Relaxed structures: GeSiN2O

The amount of Al in GeSiN2O was varied, by putting it in place of one Ge atom in cells of 30 and 20 atoms. In each cell the atoms and the lattice relaxed.

GeSiN2O (Cc), relaxed in LDA (VASP):
{"group": "Cc", "cell": {"a": 9.096, "b": 5.616, "c": 4.964, "beta": 90.72}, "sites": [["Ge", "4a", 0.3224, 0.3424, 0.776], ["N", "4a", 0.2117, 0.115, 0.6088], ["N", "4a", 0.2862, 0.3644, 0.1329], ["O", "4a", 0.0056, 0.2284, 0.2044], ["Si", "4a", 0.1741, 0.1499, 0.2706]]}

Al substituting for Ge in GeSiN2O (Cc), 16.7% Al, spin-polarized, relaxed in LDA (VASP):
30
Lattice="-4.5389 2.8136 -4.9498 4.6047 2.8204 -5.0059 0.0266 -5.6386 -4.9805" pbc="T T T"
O 0.148 -1.2 -11.398
Al -1.514 -0.92 -11.075
Si 1.678 -0.841 -11.112
N 2.042 -0.634 -9.439
N -1.948 -0.762 -9.292
O -4.472 -1.583 -8.86
O 0.101 1.231 -8.913
Si -2.92 -1.973 -8.588
Ge 2.983 -1.941 -8.587
Si 1.647 0.838 -8.625
Ge -1.588 0.859 -8.584
N -2.542 -2.18 -6.918
N 2.003 0.655 -6.948
N -2.573 3.439 -6.931
N 2.585 -2.081 -6.842
N -1.94 0.768 -6.8
N 2.666 3.584 -6.828
O 0.089 -1.222 -6.432
Ge -1.593 -0.873 -6.087
Si 1.639 -0.84 -6.147
Ge 2.984 1.937 -6.109
Si -2.947 1.986 -6.107
N 2.001 -0.642 -4.473
N -2.588 2.175 -4.423
N -1.966 -0.755 -4.317
N 2.6 2.065 -4.346
O 0.073 1.231 -3.966
Si 1.616 0.83 -3.636
Ge -1.607 0.885 -3.6
O 0.054 -1.286 -1.422

Al substituting for Ge in GeSiN2O (Cc), 25% Al, spin-polarized, relaxed in LDA (VASP):
20
Lattice="-0.002 -5.6312 -0.0029 -4.5552 2.8114 -4.9597 4.6219 2.8147 -5.0185" pbc="T T T"
O 0.099 1.2 -8.914
N 2.038 0.644 -6.972
N -2.568 3.443 -6.947
N -1.997 0.743 -6.828
N 2.673 3.584 -6.847
O 0.122 -1.193 -6.428
Si 1.656 -0.837 -6.156
Al -1.538 -0.908 -6.107
Ge 2.986 1.942 -6.126
Si -2.955 1.98 -6.129
N 2.031 -0.63 -4.486
N 2.591 2.069 -4.362
N -2.573 2.174 -4.445
N -2.001 -0.754 -4.334
O 0.071 1.215 -3.944
Si -2.962 -1.972 -3.625
Ge 2.957 -1.934 -3.622
Si 1.621 0.829 -3.648
Ge -1.62 0.857 -3.613
O 0.05 -1.244 -1.408
